Relaxed structures: CrTaC2

In CrTaC2, every Ta atom was replaced by Nb or Mo. Each began in the structure of CrTaC2, and the atoms and the lattice relaxed within its symmetry.

CrMoC2 (P4/mmm), held on the lattice of CrTaC2, spin-polarized, relaxed in PBEsol (VASP):
{"group": "P4/mmm", "cell": {"a": 3.055, "c": 4.294}, "sites": [["C", "1b", 0, 0, 0.5], ["C", "1c", 0.5, 0.5, 0], ["Cr", "1d", 0.5, 0.5, 0.5], ["Mo", "1a", 0, 0, 0]]}
